Relaxed structures: GaAlNAs

Films of GaAlNAs with (11-20) faces were cut to different thicknesses. Each has the bulk's composition, and bare surfaces. The in-plane lattice was held at the bulk's, and all atoms relaxed.

The (11-20) surface of GaAlNAs (P3m1), 8.8 Å film, relaxed in PBEsol:
20
Lattice="5.9796 0 0 0 6.0949 0 0 0 20.0379" pbc="T T F"
As 3.757 5.303 5.856
Ga 2.617 3.378 6.626
N 0.803 3.237 7.071
Al 5.847 4.807 7.167
Ga 2.741 5.96 8.024
As 3.846 1.965 8.074
Al 0.37 1.979 8.387
N 0.747 6.064 8.379
N 0.802 2.949 10.019
Ga 2.805 2.897 10.019
Al 0.444 4.983 10.019
As 3.827 5.049 10.019
Al 0.37 1.979 11.651
N 0.747 6.064 11.659
As 3.846 1.965 11.964
Ga 2.741 5.96 12.014
Al 5.847 4.807 12.871
N 0.803 3.237 12.967
Ga 2.617 3.378 13.412
As 3.757 5.303 14.182

The (11-20) surface of GaAlNAs (P3m1), 10.6 Å film, relaxed in PBEsol:
24
Lattice="5.9796 0 0 0 6.0949 0 0 0 21.7974" pbc="T T F"
As 3.726 5.271 5.777
Ga 2.579 3.413 6.701
N 0.776 3.288 7.217
Al 5.762 4.838 7.242
Ga 2.677 5.996 7.901
As 3.826 1.957 8.111
N 0.731 0.008 8.403
Al 0.359 1.993 8.495
As 3.872 5.033 9.792
Ga 2.835 2.922 10.059
Al 0.43 4.984 10.05
N 0.829 2.961 10.171
N 0.829 6.008 11.626
Al 0.43 1.936 11.747
Ga 2.835 5.969 11.738
As 3.872 1.986 12.006
Al 0.359 5.04 13.302
N 0.731 3.056 13.395
As 3.826 5.005 13.686
Ga 2.677 2.948 13.896
N 0.776 0.241 14.581
Al 5.762 1.791 14.556
Ga 2.579 0.365 15.096
As 3.726 2.223 16.021
